Relaxed structures: HfTiMo2Si8

In HfTiMo2Si8, every Hf atom was replaced by Zr or Nb. Each began in the structure of HfTiMo2Si8, and the atoms and the lattice relaxed within its symmetry.

ZrTiMo2Si8 (Pm), unstable to distortion according to a learned potential, relaxed in PBEsol:
{"group": "Pm", "cell": {"a": 7.064, "b": 3.538, "c": 7.195, "beta": 103.82}, "sites": [["Mo", "1a", 0.0643, 0, 0.2374], ["Mo", "1b", 0.4352, 0.5, 0.7731], ["Si", "1a", 0.2138, 0, 0.8757], ["Si", "1a", 0.375, 0, 0.5056], ["Si", "1a", 0.7185, 0, 0.8732], ["Si", "1a", 0.879, 0, 0.51], ["Si", "1b", 0.1248, 0.5, 0.5055], ["Si", "1b", 0.2623, 0.5, 0.1093], ["Si", "1b", 0.6279, 0.5, 0.5091], ["Si", "1b", 0.797, 0.5, 0.1065], ["Ti", "1b", 0.9488, 0.5, 0.7883], ["Zr", "1a", 0.5532, 0, 0.2064]]}

NbTiMo2Si8 (Pm), unstable to distortion according to a learned potential, relaxed in PBEsol:
{"group": "Pm", "cell": {"a": 6.656, "b": 3.877, "c": 6.668, "beta": 104.51}, "sites": [["Mo", "1a", 0.2087, 0, 0.0541], ["Mo", "1b", 0.7918, 0.5, 0.4457], ["Nb", "1a", 0.2048, 0, 0.5502], ["Si", "1a", 0.5159, 0, 0.8828], ["Si", "1a", 0.5222, 0, 0.3776], ["Si", "1a", 0.871, 0, 0.226], ["Si", "1a", 0.872, 0, 0.7096], ["Si", "1b", 0.1188, 0.5, 0.7936], ["Si", "1b", 0.1213, 0.5, 0.2656], ["Si", "1b", 0.4827, 0.5, 0.1204], ["Si", "1b", 0.4947, 0.5, 0.6238], ["Ti", "1b", 0.796, 0.5, 0.9503]]}
